Relaxed structures: MnSiO4

Biaxial strain was applied to MnSiO4 in the (001) plane. Positive strain is tensile. Indices refer to the conventional cell of the ordered crystal (Cmmm). The atoms and the rest of the lattice relaxed, so that the only stress is the imposed one.

MnSiO4 (Cmmm), -0.5% biaxial strain in the (001) plane, spin-polarized, relaxed in PBE (VASP):
{"group": "Cmmm", "cell": {"a": 6.132, "b": 6.154, "c": 2.764}, "sites": [["Mn", "2a", 0, 0, 0], ["O", "4g", 0.1856, 0.5, 0], ["O", "4j", 0, 0.2049, 0.5], ["Si", "2c", 0, 0.5, 0.5]]}

MnSiO4 (Cmmm), +0.5% biaxial strain in the (001) plane, spin-polarized, relaxed in PBE (VASP):
{"group": "Cmmm", "cell": {"a": 6.194, "b": 6.216, "c": 2.748}, "sites": [["Mn", "2a", 0, 0, 0], ["O", "4g", 0.1849, 0.5, 0], ["O", "4j", 0, 0.2046, 0.5], ["Si", "2c", 0, 0.5, 0.5]]}

MnSiO4 (Cmmm), +1% biaxial strain in the (001) plane, spin-polarized, relaxed in PBE (VASP):
{"group": "Cmmm", "cell": {"a": 6.225, "b": 6.247, "c": 2.741}, "sites": [["Mn", "2a", 0, 0, 0], ["O", "4g", 0.1845, 0.5, 0], ["O", "4j", 0, 0.2044, 0.5], ["Si", "2c", 0, 0.5, 0.5]]}

MnSiO4 (Cmmm), +1% biaxial strain in the (001) plane, other dimensions held, spin-polarized, relaxed in PBE (VASP):
{"group": "Cmmm", "cell": {"a": 6.225, "b": 6.247, "c": 2.756}, "sites": [["Mn", "2a", 0, 0, 0], ["O", "4g", 0.1844, 0.5, 0], ["O", "4j", 0, 0.2041, 0.5], ["Si", "2c", 0, 0.5, 0.5]]}
